Relaxed structures: TaWCN

In TaWCN, every W atom was replaced by Cr, Nb or Mo. Each began in the structure of TaWCN, and the atoms and the lattice relaxed within its symmetry.

TaWCN (Pmm2), relaxed in PBEsol (CP2K):
{"group": "Pmm2", "cell": {"a": 2.844, "b": 2.923, "c": 5.051}, "sites": [["C", "1a", 0, 0, 0.6754], ["N", "1b", 0, 0.5, 0.1614], ["Ta", "1d", 0.5, 0.5, 0.5002], ["W", "1c", 0.5, 0, 0.9964]]}

TaCrCN (Pmm2), relaxed in PBEsol (CP2K):
{"group": "Pmm2", "cell": {"a": 2.743, "b": 2.858, "c": 4.869}, "sites": [["C", "1a", 0, 0, 0.686], ["Cr", "1c", 0.5, 0, 0.997], ["N", "1b", 0, 0.5, 0.154], ["Ta", "1d", 0.5, 0.5, 0.4964]]}

TaNbCN (Pmm2), relaxed in PBEsol (CP2K):
{"group": "Pmm2", "cell": {"a": 2.856, "b": 2.993, "c": 5.156}, "sites": [["C", "1a", 0, 0, 0.6642], ["N", "1b", 0, 0.5, 0.1697], ["Nb", "1c", 0.5, 0, 0.9987], ["Ta", "1d", 0.5, 0.5, 0.5007]]}

TaMoCN (Pmm2), relaxed in PBE (Quantum ESPRESSO):
{"group": "Pmm2", "cell": {"a": 2.853, "b": 2.958, "c": 5.08}, "sites": [["C", "1a", 0, 0, 0.6736], ["Mo", "1c", 0.5, 0, 0.9974], ["N", "1b", 0, 0.5, 0.1629], ["Ta", "1d", 0.5, 0.5, 0.4994]]}

TaMoCN (Pmm2), relaxed in PBEsol (CP2K):
{"group": "Pmm2", "cell": {"a": 2.837, "b": 2.938, "c": 5.045}, "sites": [["C", "1a", 0, 0, 0.6718], ["Mo", "1c", 0.5, 0, 0.9976], ["N", "1b", 0, 0.5, 0.1647], ["Ta", "1d", 0.5, 0.5, 0.4992]]}

TaNbCN (Pmm2), held on the lattice of TaWCN, relaxed in PBE (Quantum ESPRESSO):
{"group": "Pmm2", "cell": {"a": 2.869, "b": 2.952, "c": 5.094}, "sites": [["C", "1a", 0, 0, 0.6668], ["N", "1b", 0, 0.5, 0.1668], ["Nb", "1c", 0.5, 0, 0.9986], ["Ta", "1d", 0.5, 0.5, 0.5012]]}

TaNbCN (Pmm2), held on the lattice of TaWCN, relaxed in PBEsol (CP2K):
{"group": "Pmm2", "cell": {"a": 2.844, "b": 2.923, "c": 5.051}, "sites": [["C", "1a", 0, 0, 0.6646], ["N", "1b", 0, 0.5, 0.1695], ["Nb", "1c", 0.5, 0, 0.999], ["Ta", "1d", 0.5, 0.5, 0.5003]]}
